Relaxed structures: Ba2ZrSnO6

Hydrostatic pressure was applied to Ba2ZrSnO6. The atoms and the lattice relaxed at each pressure.

Ba2ZrSnO6 (Fm-3m), relaxed in r2SCAN (VASP):
{"group": "Fm-3m", "cell": {"a": 8.337}, "sites": [["Ba", "8c", 0.25, 0.25, 0.25], ["O", "24e", 0, 0, 0.2513], ["Sn", "4b", 0, 0, 0.5], ["Zr", "4a", 0, 0, 0]]}

Ba2ZrSnO6 (Fm-3m), relaxed in optB88-vdW (VASP):
{"group": "Fm-3m", "cell": {"a": 8.372}, "sites": [["Ba", "8c", 0.25, 0.25, 0.25], ["O", "24e", 0, 0, 0.2506], ["Sn", "4b", 0, 0, 0.5], ["Zr", "4a", 0, 0, 0]]}

Ba2ZrSnO6 (Fm-3m), relaxed in MS-B86bl (VASP):
{"group": "Fm-3m", "cell": {"a": 8.387}, "sites": [["Ba", "8c", 0.25, 0.25, 0.25], ["O", "24e", 0, 0, 0.2509], ["Sn", "4b", 0, 0, 0.5], ["Zr", "4a", 0, 0, 0]]}

Ba2ZrSnO6 (Fm-3m), at 2 GPa, relaxed in r2SCAN (VASP):
{"group": "Fm-3m", "cell": {"a": 8.304}, "sites": [["Ba", "8c", 0.25, 0.25, 0.25], ["O", "24e", 0, 0, 0.2513], ["Sn", "4b", 0, 0, 0.5], ["Zr", "4a", 0, 0, 0]]}

Ba2ZrSnO6 (Fm-3m), at 2 GPa, relaxed in optB88-vdW (VASP):
{"group": "Fm-3m", "cell": {"a": 8.337}, "sites": [["Ba", "8c", 0.25, 0.25, 0.25], ["O", "24e", 0, 0, 0.2507], ["Sn", "4b", 0, 0, 0.5], ["Zr", "4a", 0, 0, 0]]}

Ba2ZrSnO6 (Fm-3m), at 2 GPa, relaxed in MS-B86bl (VASP):
{"group": "Fm-3m", "cell": {"a": 8.35}, "sites": [["Ba", "8c", 0.25, 0.25, 0.25], ["O", "24e", 0, 0, 0.2509], ["Sn", "4b", 0, 0, 0.5], ["Zr", "4a", 0, 0, 0]]}

Ba2ZrSnO6 (Fm-3m), at 2 GPa, relaxed in HSE06 (VASP):
{"group": "Fm-3m", "cell": {"a": 8.278}, "sites": [["Ba", "8c", 0.25, 0.25, 0.25], ["O", "24e", 0, 0, 0.2513], ["Sn", "4b", 0, 0, 0.5], ["Zr", "4a", 0, 0, 0]]}

Ba2ZrSnO6 (Fm-3m), at 4 GPa, relaxed in r2SCAN (VASP):
{"group": "Fm-3m", "cell": {"a": 8.273}, "sites": [["Ba", "8c", 0.25, 0.25, 0.25], ["O", "24e", 0, 0, 0.2514], ["Sn", "4b", 0, 0, 0.5], ["Zr", "4a", 0, 0, 0]]}

Ba2ZrSnO6 (Fm-3m), at 4 GPa, relaxed in optB88-vdW (VASP):
{"group": "Fm-3m", "cell": {"a": 8.304}, "sites": [["Ba", "8c", 0.25, 0.25, 0.25], ["O", "24e", 0, 0, 0.2507], ["Sn", "4b", 0, 0, 0.5], ["Zr", "4a", 0, 0, 0]]}

Ba2ZrSnO6 (Fm-3m), at 4 GPa, relaxed in MS-B86bl (VASP):
{"group": "Fm-3m", "cell": {"a": 8.316}, "sites": [["Ba", "8c", 0.25, 0.25, 0.25], ["O", "24e", 0, 0, 0.251], ["Sn", "4b", 0, 0, 0.5], ["Zr", "4a", 0, 0, 0]]}

Ba2ZrSnO6 (Fm-3m), at 4 GPa, relaxed in HSE06 (VASP):
{"group": "Fm-3m", "cell": {"a": 8.247}, "sites": [["Ba", "8c", 0.25, 0.25, 0.25], ["O", "24e", 0, 0, 0.2513], ["Sn", "4b", 0, 0, 0.5], ["Zr", "4a", 0, 0, 0]]}

Ba2ZrSnO6 (Fm-3m), at 6 GPa, relaxed in r2SCAN (VASP):
{"group": "Fm-3m", "cell": {"a": 8.243}, "sites": [["Ba", "8c", 0.25, 0.25, 0.25], ["O", "24e", 0, 0, 0.2514], ["Sn", "4b", 0, 0, 0.5], ["Zr", "4a", 0, 0, 0]]}

Ba2ZrSnO6 (Fm-3m), at 6 GPa, relaxed in optB88-vdW (VASP):
{"group": "Fm-3m", "cell": {"a": 8.272}, "sites": [["Ba", "8c", 0.25, 0.25, 0.25], ["O", "24e", 0, 0, 0.2508], ["Sn", "4b", 0, 0, 0.5], ["Zr", "4a", 0, 0, 0]]}

Ba2ZrSnO6 (Fm-3m), at 6 GPa, relaxed in MS-B86bl (VASP):
{"group": "Fm-3m", "cell": {"a": 8.284}, "sites": [["Ba", "8c", 0.25, 0.25, 0.25], ["O", "24e", 0, 0, 0.251], ["Sn", "4b", 0, 0, 0.5], ["Zr", "4a", 0, 0, 0]]}

Ba2ZrSnO6 (Fm-3m), at 6 GPa, relaxed in HSE06 (VASP):
{"group": "Fm-3m", "cell": {"a": 8.218}, "sites": [["Ba", "8c", 0.25, 0.25, 0.25], ["O", "24e", 0, 0, 0.2513], ["Sn", "4b", 0, 0, 0.5], ["Zr", "4a", 0, 0, 0]]}
